Relaxed structures: KLiTe

In KLiTe, every Li atom was replaced by Na or Cu. Each began in the structure of KLiTe, and the atoms and the lattice relaxed within its symmetry.

KNaTe (P4/nmm), relaxed in r2SCAN+D3(BJ) (GPAW):
{"group": "P4/nmm", "origin": 2, "cell": {"a": 4.978, "c": 8.203}, "sites": [["K", "2c", 0.25, 0.25, 0.3492], ["Na", "2a", 0.25, 0.75, 0], ["Te", "2c", 0.25, 0.25, 0.7738]]}

KCuTe (P4/nmm), relaxed in r2SCAN+D3(BJ) (GPAW):
{"group": "P4/nmm", "origin": 2, "cell": {"a": 4.544, "c": 7.613}, "sites": [["Cu", "2a", 0.25, 0.75, 0], ["K", "2c", 0.25, 0.25, 0.3337], ["Te", "2c", 0.25, 0.25, 0.8076]]}
